Relaxed structures: InGaSb2

Films of InGaSb2 were cut with (010) or (110) faces. Each has the bulk's composition, and bare surfaces. Indices refer to the conventional cell of the ordered crystal (Pmc21). On the hexagonal axes of the simpler crystal in which Ga and In aren't told apart, (010) is of the type {10-10} and (110) is of the type {10-10}. The in-plane lattice was held at the bulk's, and all atoms relaxed.

The (010) surface of InGaSb2 (Pmc21), 7.7 Å film, relaxed in r2SCAN:
8
Lattice="7.3747 0 0 0 4.4631 0 0 0 18.1057" pbc="T T F"
Sb 4.451 2.232 6.221
In 7.064 2.232 7.115
Ga 3.913 0 7.656
Sb 1.167 0 7.9
Sb 4.855 0 10.205
Ga 0.225 0 10.45
In 3.377 2.232 10.991
Sb 0.763 2.232 11.885

The (010) surface of InGaSb2 (Pmc21), 7.7 Å film, relaxed in PBEsol:
8
Lattice="7.3464 0 0 0 4.4418 0 0 0 18.1057" pbc="T T F"
Sb 4.42 2.221 6.235
In 7.017 2.221 7.159
Ga 3.918 0 7.679
Sb 1.175 0 7.894
Sb 4.848 0 10.212
Ga 0.245 0 10.427
In 3.344 2.221 10.947
Sb 0.747 2.221 11.871

The (110) surface of InGaSb2 (Pmc21), 11.6 Å film, relaxed in r2SCAN:
24
Lattice="7.3747 0 0 0 8.9447 0 0 0 22.0749" pbc="T T F"
Sb 0.693 2.337 6.225
Sb 0.966 6.593 6.265
In 3.31 2.247 7.072
Ga 3.358 6.681 7.216
Ga 0.194 4.49 7.727
Sb 4.816 4.541 7.688
In 0.17 8.911 7.706
Sb 4.647 8.867 7.956
Sb 0.907 4.526 10.313
In 3.756 4.475 10.369
Sb 1.083 8.858 10.398
Ga 3.759 8.903 10.502
Ga 0.071 6.715 11.573
In 0.069 2.198 11.706
Sb 4.771 6.76 11.677
Sb 4.594 2.147 11.762
Sb 0.96 6.751 14.119
Ga 3.882 2.184 14.348
Sb 1.129 2.132 14.387
In 3.857 6.707 14.369
Ga 7.045 8.937 14.859
In 6.997 4.426 15.003
Sb 4.654 0.08 15.81
Sb 4.38 4.336 15.85

The (110) surface of InGaSb2 (Pmc21), 11.6 Å film, relaxed in PBEsol:
24
Lattice="7.3464 0 0 0 8.9073 0 0 0 22.0749" pbc="T T F"
Sb 0.676 2.327 6.25
Sb 0.947 6.56 6.3
In 3.281 2.232 7.122
Ga 3.333 6.648 7.265
Sb 4.811 4.515 7.679
In 0.174 8.877 7.733
Ga 0.207 4.462 7.767
Sb 4.635 8.828 7.982
Sb 0.91 4.499 10.333
In 3.749 4.458 10.344
Sb 1.083 8.829 10.407
Ga 3.748 8.864 10.509
Ga 0.075 6.688 11.566
Sb 4.583 2.146 11.741
In 0.076 2.187 11.731
Sb 4.756 6.724 11.668
Sb 0.962 6.725 14.093
Ga 3.881 2.183 14.308
In 3.847 6.676 14.342
Sb 1.137 2.13 14.396
Ga 7.006 8.904 14.81
In 6.954 4.413 14.952
Sb 4.62 0.085 15.775
Sb 4.349 4.318 15.825
